Relaxed structures: BaTe

Superlattices of BaTe and BaSe were built with (001) interfaces. Each has n planes of Te and then n of Se, and n was varied. Each stands free: its atoms and lattice relaxed, so the two kinds of layer share one in-plane lattice. The two pure crystals are given unstrained, in the same structure.

Ba2TeSe (P4/mmm), 1 + 1 superlattice, relaxed in PBEsol (ABINIT):
{"group": "P4/mmm", "cell": {"a": 4.794, "c": 6.785}, "sites": [["Ba", "1a", 0, 0, 0], ["Ba", "1d", 0.5, 0.5, 0.5], ["Se", "1c", 0.5, 0.5, 0], ["Te", "1b", 0, 0, 0.5]]}

Ba2TeSe (P4/nmm), 2 + 2 superlattice, relaxed in PBEsol (ABINIT):
{"group": "P4/nmm", "origin": 2, "cell": {"a": 4.8, "c": 13.514}, "sites": [["Ba", "2c", 0.25, 0.25, 0.1182], ["Ba", "2c", 0.25, 0.25, 0.6338], ["Se", "2c", 0.25, 0.25, 0.8781], ["Te", "2c", 0.25, 0.25, 0.374]]}

Ba2TeSe (P4/mmm), 3 + 3 superlattice, relaxed in PBEsol (ABINIT):
{"group": "P4/mmm", "cell": {"a": 4.799, "c": 20.294}, "sites": [["Ba", "1b", 0, 0, 0.5], ["Ba", "1c", 0.5, 0.5, 0], ["Ba", "2g", 0, 0, 0.1594], ["Ba", "2h", 0.5, 0.5, 0.3251], ["Se", "1a", 0, 0, 0], ["Se", "2h", 0.5, 0.5, 0.1615], ["Te", "1d", 0.5, 0.5, 0.5], ["Te", "2g", 0, 0, 0.3289]]}

Ba2TeSe (P4/nmm), 4 + 4 superlattice, relaxed in PBEsol (ABINIT):
{"group": "P4/nmm", "origin": 2, "cell": {"a": 4.799, "c": 27.022}, "sites": [["Ba", "2c", 0.25, 0.25, 0.1798], ["Ba", "2c", 0.25, 0.25, 0.436], ["Ba", "2c", 0.25, 0.25, 0.696], ["Ba", "2c", 0.25, 0.25, 0.9394], ["Se", "2c", 0.25, 0.25, 0.0599], ["Se", "2c", 0.25, 0.25, 0.8186], ["Te", "2c", 0.25, 0.25, 0.3072], ["Te", "2c", 0.25, 0.25, 0.5656]]}
